Computed properties of Na3Eu2BiS6 (C2/m)

Na3Eu2BiS6 was derived from NaEuS2 (R-3m) by replacing 33.3% of the Eu by Bi in an ordered pattern.

Our DFT code relaxed the cell in PBEsol, with our DFT code's soft PAW datasets, plane waves to 420 eV, Gaussian smearing of 0.1 eV. That geometry also served for r2SCAN+SOC (VASP).

Computing times, on virtual CPUs of a shared AMD EPYC server
Method | k-points | One run
PBEsol (our DFT code) | 5×6×6 | 90 s on 2 CPUs
r2SCAN (our DFT code) | 5×6×6 | 2 min on 2 CPUs
r2SCAN+SOC (VASP) | 5×6×6 | not given
HSE12s (VASP) | 3×3×3 | not given
HSE06 (our DFT code) | 5×6×6 | 5.4 min on 16 CPUs
One run is the wall time to compute the 12-atom cell from scratch, at fixed geometry with those k-points, plus any analysis of its bands, orbitals and charges, which differs between methods.

The formation energy's elemental references include the S8 molecule. PBEsol: Without U the 4f levels lie too near the Fermi level. r2SCAN+SOC: Without U the 4f levels lie too near the Fermi level; the spins' axis needn't be the easy one; such a functional's orbital moments tend to be too small, by 30 to 50% in metallic Fe and Co and several times over in CoO; the orbital moments and any gap depend on which of an open shell's states the run finds, which needn't be the lowest. Bulk Na3Eu2BiS6 was computed with parallel spins. At its relaxed geometry under PBEsol, the lower of two antiparallel starts ends within 15 meV per magnetic atom, so the true order is left open.

data_Na3Eu2BiS6
_symmetry_space_group_name_H-M 'C2/m'
_symmetry_Int_Tables_number 12
_cell_length_a 6.981
_cell_length_b 12.091
_cell_length_c 6.986
_cell_angle_alpha 90
_cell_angle_beta 109.43
_cell_angle_gamma 90
loop_
_atom_site_label
_atom_site_fract_x
_atom_site_fract_y
_atom_site_fract_z
Na1 0 0.1642 0
Na2 0 0.5 0
S1 0.2547 0.3325 0.2667
S2 0.2575 0 0.2669
Bi1 0 0 0.5
Eu1 0 0.3331 0.5

At 0 K, PBEsol finds no imaginary vibration at the zone centre.

Method | Formation energy (eV/atom) | Spin moment per atom (μB) | Volume per atom (Å³) | Bulk modulus (GPa)
PBEsol | −1.347 | 1.00 | 23.17 | 42
r2SCAN+SOC | n/a | 1.00 | n/a | n/a

It has no band gap in PBEsol, and the states at the Fermi level are mainly Eu f and S p. OFR2 in the program VASP has no result, as it failed a test of convergence.